Relaxed structures: Sr2MgMoO6

In Sr2MgMoO6, every Sr atom was replaced by Ca, Ba or Pb. Each began in the structure of Sr2MgMoO6, and the atoms and the lattice relaxed within its symmetry.

Sr2MgMoO6 (P-1), relaxed in PBEsol (GPAW):
{"group": "P-1", "cell": {"a": 5.537, "b": 5.537, "c": 5.578, "alpha": 60.26, "beta": 60.26, "gamma": 90.0}, "sites": [["Mg", "1a", 0, 0, 0], ["Mo", "1e", 0.5, 0.5, 0], ["O", "2i", 0.2196, 0.2989, 0.0001], ["O", "2i", 0.2579, 0.2604, 0.4822], ["O", "2i", 0.3001, 0.7815, 0.9977], ["Sr", "2i", 0.2498, 0.7498, 0.5]]}

Sr2MgMoO6 (P-1), relaxed in AM05 (VASP):
{"group": "P-1", "cell": {"a": 5.552, "b": 5.553, "c": 5.589, "alpha": 119.77, "beta": 119.77, "gamma": 90.0}, "sites": [["Mg", "1a", 0, 0, 0], ["Mo", "1e", 0.5, 0.5, 0], ["O", "2i", 0.2208, 0.298, 0.9998], ["O", "2i", 0.258, 0.2606, 0.5181], ["O", "2i", 0.2992, 0.7803, 0.0023], ["Sr", "2i", 0.2498, 0.7498, 0.5]]}

Ba2MgMoO6 (Fm-3m), relaxed in PBEsol (GPAW):
{"group": "Fm-3m", "cell": {"a": 8.067}, "sites": [["Ba", "8c", 0.25, 0.25, 0.25], ["Mg", "4a", 0, 0, 0], ["Mo", "4b", 0, 0, 0.5], ["O", "24e", 0, 0, 0.2614]]}

Pb2MgMoO6 (C2/m), relaxed in PBEsol (GPAW):
{"group": "C2/m", "cell": {"a": 9.651, "b": 5.599, "c": 5.67, "beta": 125.54}, "sites": [["Mg", "2a", 0, 0, 0], ["Mo", "2d", 0, 0.5, 0.5], ["O", "4i", 0.238, 0.5, 0.8012], ["O", "8j", 0.0366, 0.2578, 0.2989], ["Pb", "4i", 0.2496, 0, 0.7376]]}

Pb2MgMoO6 (C2/m), relaxed in AM05 (VASP):
{"group": "C2/m", "cell": {"a": 9.674, "b": 5.612, "c": 5.673, "beta": 125.49}, "sites": [["Mg", "2a", 0, 0, 0], ["Mo", "2d", 0, 0.5, 0.5], ["O", "4i", 0.2381, 0.5, 0.7988], ["O", "8j", 0.0349, 0.2582, 0.2971], ["Pb", "4i", 0.2495, 0, 0.738]]}

Ca2MgMoO6 (P-1), held on the lattice of Sr2MgMoO6, relaxed in PBEsol (GPAW):
{"group": "P-1", "cell": {"a": 5.537, "b": 5.537, "c": 5.578, "alpha": 60.26, "beta": 60.26, "gamma": 90.0}, "sites": [["Ca", "2i", 0.2286, 0.7292, 0.5242], ["Mg", "1a", 0, 0, 0], ["Mo", "1e", 0.5, 0.5, 0], ["O", "2i", 0.2072, 0.3151, 0.997], ["O", "2i", 0.2116, 0.3182, 0.4764], ["O", "2i", 0.3634, 0.8334, 0.9008]]}
